Relaxed structures: SiC

In SiC, one Si atom in 16 (site 2 of 2) was replaced by B or Ga. All runs used one cell of 32 atoms, in which the atoms and the lattice relaxed.

B substituting for Si (site 2 of 2) in SiC (P63mc), 1 in 16, relaxed in PBEsol (VASP):
{"group": "P3m1", "cell": {"a": 6.11, "c": 10.035}, "sites": [["B", "1a", 0, 0, 0.3165], ["C", "1a", 0, 0, 0.4857], ["C", "1a", 0, 0, 0.9981], ["C", "1b", "1/3", "2/3", 0.25], ["C", "1c", "2/3", "1/3", 0.75], ["C", "3d", 0.1662, 0.3324, 0.7483], ["C", "3d", 0.3133, 0.1566, 0.2541], ["C", "3d", 0.5001, 0.0002, 0.499], ["C", "3d", 0.5004, 0.0008, 0.0004], ["Si", "1a", 0, 0, 0.8118], ["Si", "1b", "1/3", "2/3", 0.0629], ["Si", "1c", "2/3", "1/3", 0.5623], ["Si", "3d", 0.1645, 0.3291, 0.5591], ["Si", "3d", 0.3296, 0.1648, 0.0659], ["Si", "3d", 0.5, 0, 0.8121], ["Si", "3d", 0.5007, 0.0014, 0.3125]]}
